Crystal record: Ni5BiO8 (R-3m)

The starting structure is that of Co5SbO8 (R-3m), with Co replaced by Ni, and Sb replaced by Bi.

VASP relaxed the atoms and the lattice in PBE+U, with PBE PAW potentials (O, Ni_pv, Bi), a 520 eV cutoff, Gaussian smearing of 0.05 eV, U = 6.2 eV on Ni d and 5×5×5 k-points along the computed cell's own vectors. r2SCAN was run once at that geometry, with no U, from the same starting spins. The spins are collinear and spin–orbit coupling is left out, so no moment has an orbital part. An atom's moment is the part within a sphere round it, so the atoms' moments needn't add up to the cell's. In a test, such moments on V to Ni lay typically 0.2 to 0.4 μB from measured ordered moments. In a test, a search of spin orders like the one below ended with antiparallel spins for three in four known antiferromagnets, and with parallel ones for seven in eight ferromagnets.

Computing times, on virtual CPUs of a shared Intel Xeon server
Method | k-points | Work | Runs | Total CPU time
PBE+U (VASP) | 5×5×5 | 1 cell of 14 atoms, relaxed | 18 | 19 h
r2SCAN (VASP) | 5×5×5 | 1 cell of 14 atoms, fixed geometry | 1 | 23 min
A total includes any relaxation, mostly from another method's geometry, and further runs for band edges, spin states, other properties or references, whose cells and meshes can differ.

In a metal, r2SCAN tends to overstate moments. The PBE+U formation energy is against the pure elements, each relaxed by the same method but with no U on Ni. It includes the fitted corrections of Wang et al. (2021) that the Materials Project uses: −0.687 eV for each O and −2.541 eV for each Ni. In a test on known compounds, such values lay typically 0.05 eV per atom from measured enthalpies, and over 0.18 in one case of ten. It doesn't show whether the crystal is stable against other compounds.

The crystal is trigonal (R-3m). Its 14-atom cell in fractional coordinates:
a, b, c = 6.209, 6.209, 6.209 Å; α, β, γ = 57.64°, 57.64°, 57.64°
O 0.7517 0.7517 0.2335
O 0.2335 0.7517 0.7517
O 0.7517 0.2335 0.7517
O 0.7657 0.7657 0.7657
O 0.2343 0.2343 0.2343
O 0.7665 0.2483 0.2483
O 0.2483 0.7665 0.2483
O 0.2483 0.2483 0.7665
Ni 0.636 0.636 0.636
Ni 0 0 0.5
Ni 0 0.5 0
Ni 0.5 0 0
Ni 0.364 0.364 0.364
Bi 0 0 0

Spin moments in μB, in the same order of atoms:
PBE+U: −0.01 −0.01 −0.01 −0.13 −0.13 −0.01 −0.01 −0.01 −1.80 1.68 1.68 1.68 −1.80 −0.01
r2SCAN: 0.01 0.01 0.01 −0.04 −0.04 0.01 0.01 0.01 −1.67 1.46 1.46 1.46 −1.67 0.00

Property | Method and value
Net spin moment of the 14-atom cell | PBE+U gives 1.00 μB, r2SCAN gives 1.00 μB
Formation energy | PBE+U gives −1.182 eV/atom
Volume | PBE+U gives 11.43 Å³ per atom

In PBE+U the state given has antiparallel spins that don't cancel, and no gap or one of under 0.1 eV. Its spins started with sizes of 1 μB on Ni. The crystal was first relaxed from a start with parallel spins, and two other patterns of signs were then tried at that geometry. The lower lay 14 meV per atom of Ni below the first state, so it was relaxed in its turn and is the one given. The first had parallel spins, with a net moment of 9.00 μB for this cell. An order that wasn't tried may lie lower. The relaxation kept the symmetry of the atoms and their starting spins. Any distortions of under 0.02 Å were then averaged out.